Relaxed structures: MgCd3Hg4Te8

One point defect at a time was put into MgCd3Hg4Te8: Hg-on-Cd antisite (site 1 of 3); F interstitial. The perfect cell has 32 atoms. Its lattice was held, and the atoms relaxed.

MgCd3Hg4Te8 (Pmm2), relaxed in r2SCAN:
{"group": "Pmm2", "cell": {"a": 4.645, "b": 4.645, "c": 26.094}, "sites": [["Cd", "1a", 0, 0, 0.5018], ["Cd", "1a", 0, 0, 0.7479], ["Cd", "1d", 0.5, 0.5, 0.3765], ["Hg", "1a", 0, 0, 0.2509], ["Hg", "1a", 0, 0, 0.9993], ["Hg", "1d", 0.5, 0.5, 0.1252], ["Hg", "1d", 0.5, 0.5, 0.8735], ["Mg", "1d", 0.5, 0.5, 0.6249], ["Te", "1b", 0, 0.5, 0.1881], ["Te", "1b", 0, 0.5, 0.4392], ["Te", "1b", 0, 0.5, 0.6849], ["Te", "1b", 0, 0.5, 0.9363], ["Te", "1c", 0.5, 0, 0.0622], ["Te", "1c", 0.5, 0, 0.3141], ["Te", "1c", 0.5, 0, 0.5648], ["Te", "1c", 0.5, 0, 0.8103]]}

MgCd3Hg4Te8 (Pmm2), relaxed in PBEsol:
{"group": "Pmm2", "cell": {"a": 4.603, "b": 4.603, "c": 25.876}, "sites": [["Cd", "1a", 0, 0, 0.5012], ["Cd", "1a", 0, 0, 0.7484], ["Cd", "1d", 0.5, 0.5, 0.3763], ["Hg", "1a", 0, 0, 0.2509], ["Hg", "1a", 0, 0, 0.9994], ["Hg", "1d", 0.5, 0.5, 0.1252], ["Hg", "1d", 0.5, 0.5, 0.8737], ["Mg", "1d", 0.5, 0.5, 0.6248], ["Te", "1b", 0, 0.5, 0.1881], ["Te", "1b", 0, 0.5, 0.4388], ["Te", "1b", 0, 0.5, 0.6857], ["Te", "1b", 0, 0.5, 0.9366], ["Te", "1c", 0.5, 0, 0.0623], ["Te", "1c", 0.5, 0, 0.3139], ["Te", "1c", 0.5, 0, 0.5638], ["Te", "1c", 0.5, 0, 0.8108]]}

MgCd3Hg4Te8 (Pmm2), relaxed in r2SCAN+D3(BJ)-ATM:
{"group": "Pmm2", "cell": {"a": 4.624, "b": 4.625, "c": 25.956}, "sites": [["Cd", "1b", 0, 0.5, 0.3766], ["Cd", "1c", 0.5, 0, 0.5019], ["Cd", "1c", 0.5, 0, 0.7479], ["Hg", "1b", 0, 0.5, 0.1252], ["Hg", "1b", 0, 0.5, 0.8735], ["Hg", "1c", 0.5, 0, 0.251], ["Hg", "1c", 0.5, 0, 0.9993], ["Mg", "1b", 0, 0.5, 0.6249], ["Te", "1a", 0, 0, 0.0622], ["Te", "1a", 0, 0, 0.3142], ["Te", "1a", 0, 0, 0.5648], ["Te", "1a", 0, 0, 0.8103], ["Te", "1d", 0.5, 0.5, 0.1881], ["Te", "1d", 0.5, 0.5, 0.4393], ["Te", "1d", 0.5, 0.5, 0.6848], ["Te", "1d", 0.5, 0.5, 0.9363]]}

A neutral Hg-on-Cd antisite (site 1 of 3) in MgCd3Hg4Te8 (Pmm2), 32-atom cell, relaxed in r2SCAN:
32
Lattice="4.6449 4.6451 0 4.6449 -4.6451 0 -4.6449 0 -26.0935" pbc="T T T"
Hg 0 0 -26.078
Hg 4.645 0 -26.076
Te 0 -2.322 -24.434
Te 0 2.322 -24.434
Hg 2.322 -2.323 -22.794
Hg 2.322 2.323 -22.794
Te -2.32 0 -21.15
Te 2.32 0 -21.15
Cd 0 0 -19.516
Hg 4.645 0 -19.515
Te 0 -2.313 -17.865
Te 0 2.313 -17.865
Mg 2.322 -2.323 -16.302
Mg 2.322 2.323 -16.302
Te -2.322 0 -14.734
Te 2.322 0 -14.734
Cd 0 0 -13.093
Cd 4.645 0 -13.092
Te 4.645 -2.323 -11.459
Te 4.645 2.323 -11.459
Cd 2.322 -2.323 -9.824
Cd 2.322 2.323 -9.824
Te 2.322 0 -8.196
Te 6.967 0 -8.196
Hg 0 0 -6.548
Hg 4.645 0 -6.548
Te 4.645 -2.322 -4.91
Te 4.645 2.322 -4.91
Hg 2.322 -2.323 -3.267
Hg 2.322 2.323 -3.267
Te 2.322 0 -1.625
Te 6.968 0 -1.625

A neutral Hg-on-Cd antisite (site 1 of 3) in MgCd3Hg4Te8 (Pmm2), 32-atom cell, relaxed in PBEsol:
32
Lattice="4.6029 4.6032 0 4.6029 -4.6032 0 -4.6029 0 -25.8763" pbc="T T T"
Hg 0 0 -25.866
Hg 4.603 0 -25.862
Te 0 -2.3 -24.238
Te 0 2.3 -24.238
Hg 2.301 -2.302 -22.611
Hg 2.301 2.302 -22.611
Te -2.3 0 -20.985
Te 2.3 0 -20.985
Cd 0 0 -19.369
Hg 4.603 0 -19.361
Te 0 -2.291 -17.737
Te 0 2.291 -17.737
Mg 2.301 -2.302 -16.163
Mg 2.301 2.302 -16.163
Te -2.301 0 -14.587
Te 2.301 0 -14.587
Cd 0 0 -12.967
Cd 4.603 0 -12.967
Te 4.603 -2.302 -11.351
Te 4.603 2.302 -11.351
Cd 2.301 -2.302 -9.737
Cd 2.301 2.302 -9.737
Te 2.301 0 -8.123
Te 6.904 0 -8.123
Hg 0 0 -6.494
Hg 4.603 0 -6.494
Te 4.603 -2.301 -4.868
Te 4.603 2.301 -4.868
Hg 2.301 -2.302 -3.243
Hg 2.301 2.302 -3.243
Te 2.301 0 -1.616
Te 6.905 0 -1.616

A neutral F interstitial in MgCd3Hg4Te8 (Pmm2), 32-atom cell, relaxed in r2SCAN:
33
Lattice="4.6449 4.6451 0 4.6449 -4.6451 0 -4.6449 0 -26.0935" pbc="T T T"
Hg 0.068 -4.575 -26.025
Hg -0.068 0.07 -26.025
Te 0 -2.252 -24.383
Te 0 2.393 -24.383
Hg 2.322 -2.217 -22.724
Hg 2.322 2.358 -22.725
Te -2.322 0.071 -21.135
Te 2.322 0.071 -21.064
Cd -0.039 0.07 -19.439
Cd 4.684 0.07 -19.439
Te 0 -2.252 -17.831
Te 0 2.393 -17.831
Mg 2.322 -2.145 -16.219
Mg 2.322 2.285 -16.219
Te -2.322 0.07 -14.85
Te 2.322 0.07 -14.546
Cd -0.22 0.07 -12.963
Cd 4.865 0.07 -12.963
Te 4.645 -2.253 -11.405
Te 4.645 2.392 -11.405
F 6.967 0.067 -11.338
Cd 2.322 -2.691 -9.93
Cd 2.322 2.825 -9.929
Te 2.322 0.07 -8.372
Te 6.967 0.069 -7.834
Hg 0.244 0.074 -6.553
Hg 4.401 0.074 -6.553
Te 4.645 -2.25 -4.854
Te 4.645 2.395 -4.854
Hg 2.322 -2.334 -3.238
Hg 2.322 2.477 -3.238
Te 2.322 0.071 -1.636
Te 6.967 0.071 -1.505

A neutral F interstitial in MgCd3Hg4Te8 (Pmm2), 32-atom cell, relaxed in PBEsol:
33
Lattice="4.6029 4.6032 0 4.6029 -4.6032 0 -4.6029 0 -25.8763" pbc="T T T"
Hg 0.048 -4.532 -25.816
Hg -0.048 0.071 -25.816
Te 0 -2.231 -24.187
Te 0 2.373 -24.187
Hg 2.301 -2.202 -22.547
Hg 2.301 2.341 -22.546
Te -2.301 0.07 -20.965
Te 2.301 0.07 -20.901
Cd -0.035 0.069 -19.294
Cd 4.638 0.069 -19.294
Te 0 -2.233 -17.699
Te 0 2.37 -17.699
Mg 2.301 -2.121 -16.083
Mg 2.301 2.257 -16.083
Te -2.301 0.068 -14.705
Te 2.301 0.068 -14.391
Cd -0.207 0.068 -12.851
Cd 4.809 0.068 -12.851
Te 4.603 -2.233 -11.303
Te 4.603 2.37 -11.303
F 6.904 0.068 -11.216
Cd 2.301 -2.621 -9.819
Cd 2.301 2.757 -9.817
Te 2.301 0.069 -8.3
Te 6.904 0.069 -7.78
Hg 0.222 0.073 -6.493
Hg 4.38 0.073 -6.493
Te 4.602 -2.229 -4.819
Te 4.604 2.374 -4.819
Hg 2.301 -2.293 -3.212
Hg 2.301 2.435 -3.215
Te 2.301 0.072 -1.616
Te 6.904 0.071 -1.512

A neutral F interstitial in MgCd3Hg4Te8 (Pmm2), 32-atom cell, relaxed in r2SCAN+D3(BJ)-ATM:
33
Lattice="4.6245 4.6246 0 4.6245 -4.6246 0 -4.6245 0 -25.9557" pbc="T T T"
Hg 0.079 -4.553 -25.891
Hg -0.079 0.072 -25.891
Te 0 -2.241 -24.256
Te 0 2.383 -24.256
Hg 2.312 -2.201 -22.604
Hg 2.312 2.339 -22.606
Te -2.312 0.069 -21.03
Te 2.312 0.07 -20.943
Cd -0.046 0.071 -19.333
Cd 4.671 0.071 -19.333
Te 0 -2.242 -17.731
Te 0 2.383 -17.731
Mg 2.312 -2.126 -16.129
Mg 2.312 2.267 -16.13
Te -2.312 0.07 -14.783
Te 2.312 0.07 -14.454
Cd -0.227 0.07 -12.895
Cd 4.851 0.07 -12.895
Te 4.624 -2.242 -11.34
F 6.937 0.07 -11.284
Te 4.625 2.383 -11.34
Cd 2.312 -2.667 -9.862
Cd 2.312 2.807 -9.863
Te 2.312 0.07 -8.351
Te 6.937 0.069 -7.784
Hg 0.252 0.072 -6.523
Hg 4.372 0.072 -6.523
Te 4.624 -2.242 -4.834
Te 4.625 2.383 -4.834
Hg 2.312 -2.339 -3.226
Hg 2.312 2.474 -3.226
Te 2.312 0.069 -1.644
Te 6.937 0.068 -1.488
